Relaxed structures: Ba3SrBi2

Biaxial strain was applied to Ba3SrBi2 in the (010) plane. Positive strain is tensile. Indices refer to the conventional cell of the ordered crystal (Immm). On the tetragonal axes of the simpler crystal in which Sr and Ba aren't told apart, (010) is of the type {100}. The atoms and the rest of the lattice relaxed, so that the only stress is the imposed one.

Ba3SrBi2 (Immm), relaxed in PBE (VASP):
{"group": "Immm", "cell": {"a": 5.315, "b": 5.36, "c": 19.008}, "sites": [["Ba", "2d", 0, 0.5, 0], ["Ba", "4i", 0, 0, 0.3221], ["Bi", "4i", 0, 0, 0.1327], ["Sr", "2b", 0, 0.5, 0.5]]}

Ba3SrBi2 (Immm), -1.5% biaxial strain in the (010) plane, relaxed in PBE (VASP):
{"group": "Immm", "cell": {"a": 5.236, "b": 5.413, "c": 18.723}, "sites": [["Ba", "2d", 0, 0.5, 0], ["Ba", "4i", 0, 0, 0.3222], ["Bi", "4i", 0, 0, 0.1326], ["Sr", "2b", 0, 0.5, 0.5]]}

Ba3SrBi2 (Immm), -0.75% biaxial strain in the (010) plane, relaxed in PBE (VASP):
{"group": "Immm", "cell": {"a": 5.276, "b": 5.386, "c": 18.865}, "sites": [["Ba", "2d", 0, 0.5, 0], ["Ba", "4i", 0, 0, 0.3221], ["Bi", "4i", 0, 0, 0.1327], ["Sr", "2b", 0, 0.5, 0.5]]}

Ba3SrBi2 (Immm), +0.75% biaxial strain in the (010) plane, relaxed in PBE (VASP):
{"group": "Immm", "cell": {"a": 5.335, "b": 5.355, "c": 19.15}, "sites": [["Ba", "2b", 0, 0.5, 0.5], ["Ba", "4i", 0, 0, 0.3221], ["Bi", "4i", 0, 0, 0.1327], ["Sr", "2d", 0, 0.5, 0]]}

Ba3SrBi2 (Immm), +1.5% biaxial strain in the (010) plane, relaxed in PBE (VASP):
{"group": "Immm", "cell": {"a": 5.31, "b": 5.395, "c": 19.293}, "sites": [["Ba", "2b", 0, 0.5, 0.5], ["Ba", "4i", 0, 0, 0.3221], ["Bi", "4i", 0, 0, 0.1327], ["Sr", "2d", 0, 0.5, 0]]}

Ba3SrBi2 (Immm), +1.5% biaxial strain in the (010) plane, other dimensions held, relaxed in PBE (VASP):
{"group": "Immm", "cell": {"a": 5.36, "b": 5.395, "c": 19.293}, "sites": [["Ba", "2b", 0, 0.5, 0.5], ["Ba", "4i", 0, 0, 0.3221], ["Bi", "4i", 0, 0, 0.1326], ["Sr", "2d", 0, 0.5, 0]]}
